Relaxed structures: GaN

A uniaxial stress strained GaN along [111]. Positive strain is tensile. The atoms and the rest of the lattice relaxed, so that the only stress is the imposed one.

GaN (F-43m), +0.75% uniaxial strain along [111], relaxed in PBE (VASP):
{"group": "R3m", "cell": {"a": 3.213, "c": 7.939}, "sites": [["Ga", "3a", 0, 0, 0.0004], ["N", "3a", 0, 0, 0.2496]]}

GaN (F-43m), +0.75% uniaxial strain along [111], relaxed in LDA (GPAW):
{"group": "R3m", "cell": {"a": 3.188, "c": 7.879}, "sites": [["Ga", "3a", 0, 0, 0.9995], ["N", "3a", 0, 0, 0.7505]]}

GaN (F-43m), +0.75% uniaxial strain along [111], relaxed in r2SCAN+D3(BJ) (GPAW):
{"group": "R3m", "cell": {"a": 3.197, "c": 7.901}, "sites": [["Ga", "3a", 0, 0, 0.9995], ["N", "3a", 0, 0, 0.7505]]}

GaN (F-43m), +1.5% uniaxial strain along [111], relaxed in PBE (VASP):
{"group": "R3m", "cell": {"a": 3.209, "c": 7.998}, "sites": [["Ga", "3a", 0, 0, 0.0007], ["N", "3a", 0, 0, 0.2493]]}

GaN (F-43m), +1.5% uniaxial strain along [111], relaxed in LDA (GPAW):
{"group": "R3m", "cell": {"a": 3.183, "c": 7.938}, "sites": [["Ga", "3a", 0, 0, 0.9991], ["N", "3a", 0, 0, 0.7509]]}

GaN (F-43m), +1.5% uniaxial strain along [111], relaxed in r2SCAN+D3(BJ) (GPAW):
{"group": "R3m", "cell": {"a": 3.192, "c": 7.959}, "sites": [["Ga", "3a", 0, 0, 0.0009], ["N", "3a", 0, 0, 0.2491]]}

GaN (F-43m), +2.25% uniaxial strain along [111], relaxed in PBE (VASP):
{"group": "R3m", "cell": {"a": 3.206, "c": 8.057}, "sites": [["Ga", "3a", 0, 0, 0.001], ["N", "3a", 0, 0, 0.249]]}

GaN (F-43m), +2.25% uniaxial strain along [111], relaxed in LDA (GPAW):
{"group": "R3m", "cell": {"a": 3.178, "c": 7.996}, "sites": [["Ga", "3a", 0, 0, 0.0014], ["N", "3a", 0, 0, 0.2486]]}

GaN (F-43m), +2.25% uniaxial strain along [111], relaxed in r2SCAN+D3(BJ) (GPAW):
{"group": "R3m", "cell": {"a": 3.187, "c": 8.018}, "sites": [["Ga", "3a", 0, 0, 0.9987], ["N", "3a", 0, 0, 0.7513]]}

GaN (F-43m), +2.25% uniaxial strain along [111], other dimensions held, relaxed in PBE (VASP):
{"group": "R3m", "cell": {"a": 3.217, "c": 8.057}, "sites": [["Ga", "3a", 0, 0, 0.9991], ["N", "3a", 0, 0, 0.7509]]}

GaN (F-43m), +2.25% uniaxial strain along [111], other dimensions held, relaxed in LDA (GPAW):
{"group": "R3m", "cell": {"a": 3.193, "c": 7.996}, "sites": [["Ga", "3a", 0, 0, 0.9989], ["N", "3a", 0, 0, 0.7511]]}

GaN (F-43m), +2.25% uniaxial strain along [111], other dimensions held, relaxed in r2SCAN+D3(BJ) (GPAW):
{"group": "R3m", "cell": {"a": 3.201, "c": 8.018}, "sites": [["Ga", "3a", 0, 0, 0.0011], ["N", "3a", 0, 0, 0.2489]]}
